Crystal record: Pb2SnTiS6 (Amm2)

Pb2SnTiS6 was derived from Pb2ZrTiS6 (Amm2; itself made from PbZrO3 by substitution) by replacing Zr by Sn.

The geometry is from PBEsol (GPAW, 550 eV cutoff) under symmetry constraints. Single-point runs followed with the hybrid HSE06 (VASP). Values from the machine-learned potential PET-OMat-S follow a separate relaxation.

Computing times, on virtual CPUs of a shared server
Method | k-points | One run
PBEsol (GPAW) | 3×5×5 | 2.8 min on 2 CPUs
rSCAN (VASP) | 3×5×5 | not given
HSE06 (VASP) | 2×3×3 | not given
PET-OMat-S | n/a | under 1 s on 1 CPU
One run is the wall time to compute the 10-atom cell from scratch, at fixed geometry with those k-points, plus any analysis of its bands, orbitals and charges, which differs between methods.

The cell's proportions changed by 47% as it relaxed. A machine-learned potential finds that this structure, once disturbed, distorts and gains at least 45 meV per atom. The HSE06 k-mesh misses a band edge, which was reached by a step of 0.09 eV along the PBEsol bands. Spin-orbit coupling is left out of the properties listed below, though the crystal holds Pb. The formation energy's elemental references include the S8 molecule. In PBEsol, the conduction edge lies off the points of symmetry and was only roughly located, which at times puts the electron mass 10% or more off.

Property | PBEsol | HSE06 | PET-OMat-S
Band gap (eV) | 1.01 | 1.91 | n/a
Formation energy (eV/atom) | −0.580 | n/a | −0.589
Volume per atom (Å³) | 26.97 | n/a | 29.48
Harmonic-mean electron mass (m_e) | 1.134 | n/a | n/a

In PBEsol the gap is indirect; the valence edge is mainly S p; the conduction edge is mainly Ti d. Local-orbital optB88-vdW in the program SIESTA has no result, as it relaxes the crystal to another structure.

At 0 K, PET-OMat-S finds it unstable, with imaginary vibration at the zone centre (down to 73i cm⁻¹).

The crystal is orthorhombic, Amm2 (No. 38), with a = 8.134 Å, b = 7.279 Å, c = 9.110 Å. Its sites are S 4d (0, 0.241, 0.319), 4c (0.246, 0, 0.599), 4e (1/2, 0.265, 0.307); Ti 2a (0, 0, 0.467); Sn 2b (1/2, 0, 0.456); Pb 4c (0.249, 0, 0.920).